Computed properties of YTa2Ni2 (I4/mmm)

This crystal was built from YTi2Ni2 (I4/mmm) by replacing Ti by Ta.

We optimised the atoms and lattice with plane-wave r2SCAN in our DFT code, keeping the symmetry. For comparison we relaxed it with the hybrid HSE06 (our DFT code), PBEsol (our DFT code) and the machine-learned potential PET-OMat-S.

Computing times, on virtual CPUs of a shared Intel Xeon server
Method | k-points | One run
r2SCAN (our DFT code) | 9×9×9 | 2.6 min on 1 CPU
r2SCAN (VASP) | 9×9×9 | not given
PBEsol (our DFT code) | 9×9×9 | 1.9 min on 1 CPU
r2SCAN (our DFT code, second run) | 9×9×9 | 1.9 min on 1 CPU
HISS (our DFT code) | 7×7×7 | 2.2 min on 4 CPUs
HSE06 (our DFT code) | 7×7×7 | 2 min on 4 CPUs
PET-OMat-S | n/a | 1.1 s on 1 CPU
PBEsol+DMFT (w2dynamics) | 10×10×10 | not given
One run is the wall time to compute the 5-atom cell from scratch, at fixed geometry with those k-points, plus any analysis of its bands, orbitals and charges, which differs between methods. DMFT's k-points and times are for primitive cells, which can have fewer atoms, and one run covers its bands and all the iterations of its loop.

The properties listed below are for a state with no moment on Ni. HSE06 tends to make a metal's bands too wide and its moments too large, so a GGA is often nearer to measurement. The density of states is a broadened average over interpolated bands, and can be 20% or more from the value at the Fermi level itself.

data_YTa2Ni2
_symmetry_space_group_name_H-M 'I4/mmm'
_symmetry_Int_Tables_number 139
_cell_length_a 4.1
_cell_length_b 4.1
_cell_length_c 10.669
_cell_angle_alpha 90
_cell_angle_beta 90
_cell_angle_gamma 90
loop_
_atom_site_label
_atom_site_fract_x
_atom_site_fract_y
_atom_site_fract_z
Ta1 0 0.5 0.25
Ni1 0 0 0.3912
Y1 0 0 0

Formation energy (eV/atom): r2SCAN gives −0.047, HSE06 gives 0.013, PBEsol gives −0.066, PET-OMat-S gives −0.087
Volume per atom (Å³): r2SCAN gives 17.93, HSE06 gives 17.96, PBEsol gives 17.53, PET-OMat-S gives 18.04
Bulk modulus (GPa): PBEsol gives 143
Density of states at E_F (states/eV per atom): r2SCAN gives 1.35, HSE06 gives 1.05, PBEsol gives 1.36
Highest phonon at Γ (cm⁻¹): r2SCAN gives 246, HSE06 gives 246, PBEsol gives 263, PET-OMat-S gives 245

It has no band gap in r2SCAN, and the states at the Fermi level are mainly Ta d and Ni d. It has none in HISS or HSE06 either. Dynamical mean-field theory (PBEsol+DMFT in w2dynamics; U = 8.5 eV and J = 0.93 eV on Ni d) describes the paramagnet at 600 K. Such results depend on U and J. The paramagnet is a Fermi liquid. It has a mass enhancement of 1.1 and no large unscreened d moment.

At 0 K, r2SCAN finds no imaginary vibration at the zone centre, though HSE06 finds it unstable, with imaginary vibration at the zone centre (down to 95i cm⁻¹).